Relaxed structures: LuNbO4

The amount of Ru in LuNbO4 was varied, by putting it in place of one Nb atom in cells of 48 and 24 atoms. In each cell the atoms and the lattice relaxed.

Ru substituting for Nb in LuNbO4 (C2/c), 12.5% Ru, spin-polarized, relaxed in HSE06:
{"group": "C2", "cell": {"a": 15.535, "b": 10.862, "c": 7.536, "beta": 116.7}, "sites": [["Lu", "2a", 0, 0.9457, 0], ["Lu", "2b", 0, 0.4421, 0.5], ["Lu", "4c", 0.1234, 0.1824, 0.3762], ["Lu", "4c", 0.1254, 0.6825, 0.8753], ["Lu", "4c", 0.2471, 0.9411, 0.7474], ["Nb", "2a", 0, 0.4195, 0], ["Nb", "4c", 0.1249, 0.2068, 0.8763], ["Nb", "4c", 0.1256, 0.7065, 0.3742], ["Nb", "4c", 0.2499, 0.4187, 0.75], ["O", "4c", 0.0071, 0.8466, 0.7339], ["O", "4c", 0.009, 0.3455, 0.2388], ["O", "4c", 0.0223, 0.6033, 0.3164], ["O", "4c", 0.0223, 0.1045, 0.8238], ["O", "4c", 0.0993, 0.0204, 0.5566], ["O", "4c", 0.1033, 0.5223, 0.058], ["O", "4c", 0.1131, 0.7801, 0.1328], ["O", "4c", 0.1164, 0.2811, 0.6374], ["O", "4c", 0.1318, 0.7809, 0.6116], ["O", "4c", 0.1354, 0.2799, 0.1159], ["O", "4c", 0.1473, 0.5234, 0.6912], ["O", "4c", 0.1476, 0.0224, 0.1943], ["O", "4c", 0.2274, 0.102, 0.9325], ["O", "4c", 0.2287, 0.6028, 0.4311], ["O", "4c", 0.2397, 0.8445, 0.0107], ["O", "4c", 0.2423, 0.3441, 0.5132], ["Ru", "2b", 0, 0.9092, 0.5]]}

Ru substituting for Nb in LuNbO4 (C2/c), 12.5% Ru, spin-polarized, relaxed in PBEsol:
{"group": "C2", "cell": {"a": 15.47, "b": 10.781, "c": 7.523, "beta": 116.96}, "sites": [["Lu", "2a", 0, 0.9458, 0], ["Lu", "2b", 0, 0.4426, 0.5], ["Lu", "4c", 0.1232, 0.182, 0.3764], ["Lu", "4c", 0.1254, 0.6823, 0.8753], ["Lu", "4c", 0.2471, 0.9414, 0.7474], ["Nb", "2a", 0, 0.4189, 0], ["Nb", "4c", 0.1249, 0.2075, 0.8764], ["Nb", "4c", 0.1255, 0.707, 0.3737], ["Nb", "4c", 0.2498, 0.418, 0.7501], ["O", "4c", 0.0064, 0.8457, 0.737], ["O", "4c", 0.0082, 0.3446, 0.2407], ["O", "4c", 0.0215, 0.6013, 0.3158], ["O", "4c", 0.0217, 0.1027, 0.8238], ["O", "4c", 0.0999, 0.0221, 0.5565], ["O", "4c", 0.104, 0.5244, 0.0586], ["O", "4c", 0.1139, 0.7812, 0.1308], ["O", "4c", 0.1171, 0.2823, 0.6357], ["O", "4c", 0.1308, 0.7819, 0.6128], ["O", "4c", 0.1345, 0.2809, 0.1178], ["O", "4c", 0.1468, 0.5256, 0.6904], ["O", "4c", 0.147, 0.0243, 0.1944], ["O", "4c", 0.2279, 0.0998, 0.9328], ["O", "4c", 0.2294, 0.601, 0.4311], ["O", "4c", 0.2405, 0.8433, 0.0088], ["O", "4c", 0.2428, 0.3432, 0.5113], ["Ru", "2b", 0, 0.9078, 0.5]]}

Ru substituting for Nb in LuNbO4 (C2/c), 12.5% Ru, spin-polarized, relaxed in r2SCAN:
{"group": "C2", "cell": {"a": 15.596, "b": 10.837, "c": 7.515, "beta": 116.8}, "sites": [["Lu", "2a", 0, 0.9453, 0], ["Lu", "2b", 0, 0.4418, 0.5], ["Lu", "4c", 0.1233, 0.1829, 0.3763], ["Lu", "4c", 0.1254, 0.6829, 0.8754], ["Lu", "4c", 0.247, 0.9407, 0.7473], ["Nb", "2a", 0, 0.4214, 0], ["Nb", "4c", 0.1249, 0.2051, 0.8763], ["Nb", "4c", 0.1255, 0.7046, 0.3738], ["Nb", "4c", 0.2498, 0.4204, 0.7501], ["O", "4c", 0.008, 0.8465, 0.7367], ["O", "4c", 0.0097, 0.3456, 0.2398], ["O", "4c", 0.0211, 0.6018, 0.3144], ["O", "4c", 0.0212, 0.1033, 0.8225], ["O", "4c", 0.1004, 0.022, 0.558], ["O", "4c", 0.1045, 0.524, 0.0601], ["O", "4c", 0.1125, 0.7801, 0.1316], ["O", "4c", 0.1157, 0.2814, 0.6365], ["O", "4c", 0.1323, 0.7809, 0.6122], ["O", "4c", 0.1361, 0.28, 0.1171], ["O", "4c", 0.1463, 0.5251, 0.6891], ["O", "4c", 0.1465, 0.0238, 0.1927], ["O", "4c", 0.2284, 0.1002, 0.9342], ["O", "4c", 0.2299, 0.6012, 0.4328], ["O", "4c", 0.239, 0.8443, 0.0096], ["O", "4c", 0.2416, 0.344, 0.5123], ["Ru", "2b", 0, 0.9099, 0.5]]}

Ru substituting for Nb in LuNbO4 (C2/c), 25% Ru, spin-polarized, relaxed in HSE06:
24
Lattice="-0.1316 -5.4307 -3.7677 -0.1316 5.4307 -3.7677 6.9138 0 0.0585" pbc="T T T"
O 4.193 -0.343 -6.695
Ru 2.362 1.053 -6.571
O 0.532 -0.343 -6.448
O 2.102 -2.252 -5.072
O 5.569 3.15 -5.022
O 2.508 0.372 -4.857
Lu 4.14 -1.425 -4.652
Nb 0.693 -1.135 -4.705
Lu 0.716 4.006 -4.724
O 5.774 0.339 -4.502
O 6.201 -2.281 -4.295
O 2.754 3.178 -4.303
O 0.438 2.288 -3.168
O 3.863 -3.177 -3.121
O 0.911 -0.339 -2.966
Lu 5.951 -4.036 -2.775
Nb 5.951 1.144 -2.775
Lu 2.494 1.453 -2.804
O 4.077 -0.339 -2.641
O 1.125 -3.177 -2.487
O 4.55 2.288 -2.44
O 6.128 0.339 -1.047
Nb 4.295 -1.135 -0.903
O 2.48 0.372 -0.75

Ru substituting for Nb in LuNbO4 (C2/c), 25% Ru, spin-polarized, relaxed in PBEsol:
24
Lattice="-0.1241 -5.3905 -3.7628 -0.1241 5.3905 -3.7628 6.8676 0 0.0462" pbc="T T T"
O 4.162 -0.329 -6.675
Ru 2.358 1.031 -6.568
O 0.554 -0.329 -6.46
O 2.106 -2.255 -5.075
O 5.549 3.105 -5.031
O 2.491 0.361 -4.827
Lu 4.119 -1.416 -4.652
Nb 0.698 -1.121 -4.698
Lu 0.721 3.974 -4.72
O 5.751 0.325 -4.527
O 6.159 -2.286 -4.295
O 2.734 3.135 -4.298
O 0.446 2.294 -3.167
O 3.85 -3.133 -3.127
O 0.9 -0.325 -2.944
Lu 5.916 -4.003 -2.782
Nb 5.916 1.127 -2.782
Lu 2.482 1.445 -2.805
O 4.064 -0.325 -2.666
O 1.115 -3.133 -2.482
O 4.519 2.294 -2.442
O 6.081 0.325 -1.036
Nb 4.267 -1.121 -0.912
O 2.473 0.361 -0.783

Ru substituting for Nb in LuNbO4 (C2/c), 25% Ru, spin-polarized, relaxed in r2SCAN:
24
Lattice="-0.1217 -5.4186 -3.7615 -0.1217 5.4186 -3.7615 6.9278 0 0.0397" pbc="T T T"
O 4.227 -0.342 -6.692
Ru 2.385 1.059 -6.568
O 0.543 -0.342 -6.443
O 2.136 -2.26 -5.069
O 5.608 3.125 -5.027
O 2.537 0.371 -4.842
Lu 4.162 -1.417 -4.656
Nb 0.709 -1.15 -4.697
Lu 0.73 4.002 -4.718
O 5.79 0.336 -4.515
O 6.212 -2.293 -4.308
O 2.756 3.159 -4.305
O 0.46 2.3 -3.159
O 3.894 -3.152 -3.124
O 0.928 -0.336 -2.959
Lu 5.971 -4.031 -2.786
Nb 5.971 1.157 -2.786
Lu 2.507 1.447 -2.806
O 4.086 -0.336 -2.654
O 1.119 -3.152 -2.488
O 4.554 2.3 -2.453
O 6.151 0.336 -1.058
Nb 4.305 -1.15 -0.916
O 2.476 0.371 -0.771
